Relaxed structures: Ga2Al3As5

In Ga2Al3As5, one Ga atom in 6 (site 2 of 2) was replaced by Si, In or Pb. All runs used one cell of 30 atoms, in which the atoms and the lattice relaxed.

Si substituting for Ga (site 2 of 2) in Ga2Al3As5 (Cm), 1 in 6, relaxed in PBEsol (VASP):
30
Lattice="0.0055 6.9598 -0.0063 -6.0356 -3.4847 0.0126 1.9861 1.1467 16.3013" pbc="T T T"
Al -4.019 -0.008 0.015
Al -0.002 0.005 0.008
Al -2.001 3.483 0.017
As -2.006 -1.156 0.823
As -4.017 2.319 0.805
As 0.01 2.322 0.816
Ga -2.025 -1.163 3.281
Ga -4.038 2.306 3.269
Ga -0.006 2.309 3.275
As -2.022 1.165 4.083
As -4.018 4.623 4.083
As -0.014 4.63 4.076
Al -4.037 -2.327 6.537
Al -2.021 1.149 6.531
Al 0.001 4.638 6.523
As -4.028 -0.008 7.323
As -0.007 -0.003 7.316
As -2.013 3.476 7.397
Ga -4.033 -0.01 9.758
Ga -0.012 -0.006 9.752
Si -2.02 3.471 9.793
As -3.984 2.338 10.583
As -0.055 2.341 10.577
As -2.017 5.739 10.577
Al -4.029 2.312 13.063
Al -0.051 2.317 13.057
Al -2.036 5.754 13.057
As -2.037 1.124 13.846
As -0.008 4.633 13.847
As -4.067 -2.33 13.853

In substituting for Ga (site 2 of 2) in Ga2Al3As5 (Cm), 1 in 6, relaxed in r2SCAN (VASP):
30
Lattice="-0.0006 6.9861 -0.0002 -6.0493 -3.4926 0.0004 2.0155 1.1637 16.4402" pbc="T T T"
Al -4.033 0.007 0.019
Al -6.044 3.491 0.019
Al -2.022 3.49 0.011
As -4.031 2.33 0.827
As -0.003 2.33 0.81
As -2.017 5.819 0.81
Ga -4.035 2.328 3.281
Ga -0.01 2.328 3.269
Ga -2.023 5.814 3.269
As -4.047 -2.324 4.091
As -2.02 1.15 4.091
As 0.003 4.659 4.091
Al -4.049 -2.317 6.549
Al -2.015 1.145 6.549
Al 0.016 4.667 6.549
As -2.017 3.493 7.245
As -4.032 0.002 7.392
As 0.001 6.986 7.391
Ga -4.033 0 9.863
Ga 0 0 9.863
In -2.017 3.493 9.855
As -2.017 -1.045 10.74
As -4.137 2.269 10.74
As 0.103 2.269 10.739
Al -2.014 -1.141 13.189
Al -4.048 2.321 13.189
Al 0.021 2.319 13.189
As -2.014 1.181 13.997
As -4.018 4.652 13.997
As -0.01 4.652 13.992

In substituting for Ga (site 2 of 2) in Ga2Al3As5 (Cm), 1 in 6, relaxed in PBEsol (VASP):
30
Lattice="-0.0009 6.9866 -0.0002 -6.0493 -3.4926 0.0004 2.0156 1.1637 16.436" pbc="T T T"
Al -4.034 0.006 0.021
Al -6.046 3.491 0.021
Al -2.023 3.49 0.012
As -4.032 2.33 0.832
As -0.005 2.33 0.815
As -2.019 5.818 0.815
Ga -4.03 2.331 3.283
Ga -0.006 2.33 3.271
Ga -2.019 5.817 3.271
As -4.043 -2.322 4.088
As -2.016 1.153 4.088
As 0.006 4.661 4.087
Al -4.051 -2.316 6.548
Al -2.015 1.143 6.547
Al 0.016 4.668 6.547
As -2.018 3.493 7.246
As -4.033 0.002 7.394
As 0 6.986 7.393
Ga -4.034 0.001 9.859
Ga 0 -0.001 9.859
In -2.018 3.493 9.851
As -2.018 -1.047 10.731
As -4.137 2.27 10.732
As 0.101 2.269 10.73
Al -2.016 -1.142 13.183
Al -4.049 2.32 13.183
Al 0.019 2.318 13.182
As -2.015 1.181 13.993
As -4.019 4.652 13.993
As -0.012 4.651 13.987

Pb substituting for Ga (site 2 of 2) in Ga2Al3As5 (Cm), 1 in 6, spin-polarized, relaxed in r2SCAN (VASP):
30
Lattice="0.0017 7.0156 -0.0006 -6.0783 -3.5093 0.0012 2.0237 1.1684 16.528" pbc="T T T"
Al -4.051 0.012 0.037
Al -6.065 3.5 0.037
Al -2.034 3.502 0.022
As -4.043 2.342 0.845
As -0.003 2.342 0.812
As -2.023 5.841 0.812
Ga -4.047 2.34 3.299
Ga -0.014 2.338 3.278
Ga -2.032 5.833 3.278
As -4.074 -2.329 4.097
As -2.027 1.145 4.097
As 0.009 4.682 4.091
Al 0.026 4.691 6.547
Al -4.081 -2.322 6.552
Al -2.025 1.135 6.551
As -2.026 3.507 7.153
As -4.052 0.001 7.416
As 0.003 7.014 7.415
Ga -4.053 -0.002 9.892
Ga -0.002 -0.001 9.892
Pb -2.021 3.51 9.926
As -2.028 -0.908 10.848
As -4.269 2.212 10.843
As 0.226 2.206 10.848
Al -2.03 -1.13 13.293
Al -4.086 2.317 13.291
Al 0.033 2.316 13.292
As -2.027 1.197 14.096
As -4.027 4.661 14.096
As -0.025 4.662 14.085

Pb substituting for Ga (site 2 of 2) in Ga2Al3As5 (Cm), 1 in 6, spin-polarized, relaxed in PBEsol (VASP):
30
Lattice="0.0021 7.014 -0.0012 -6.0775 -3.5088 0.0024 2.021 1.1668 16.5266" pbc="T T T"
Al -4.05 0.014 0.041
Al -6.062 3.498 0.041
Al -2.034 3.501 0.021
As -0.003 2.342 0.816
As -2.022 5.84 0.816
As -4.041 2.342 0.856
Ga -4.046 2.339 3.308
Ga -0.014 2.337 3.279
Ga -2.032 5.832 3.279
As -4.072 -2.328 4.096
As -2.026 1.145 4.095
As 0.007 4.679 4.087
Al 0.027 4.691 6.544
Al -4.083 -2.321 6.552
Al -2.025 1.132 6.551
As -2.026 3.505 7.163
As -4.053 0.001 7.418
As 0.003 7.011 7.415
Ga -4.055 -0.002 9.885
Pb -2.019 3.51 9.926
Ga 0 7.011 9.883
As -2.03 -0.913 10.842
As -4.261 2.215 10.837
As 0.221 2.206 10.84
Al -2.034 -1.134 13.291
Al -4.087 2.316 13.29
Al 0.028 2.313 13.289
As -2.03 1.194 14.096
As -4.03 4.657 14.096
As -0.029 4.658 14.08
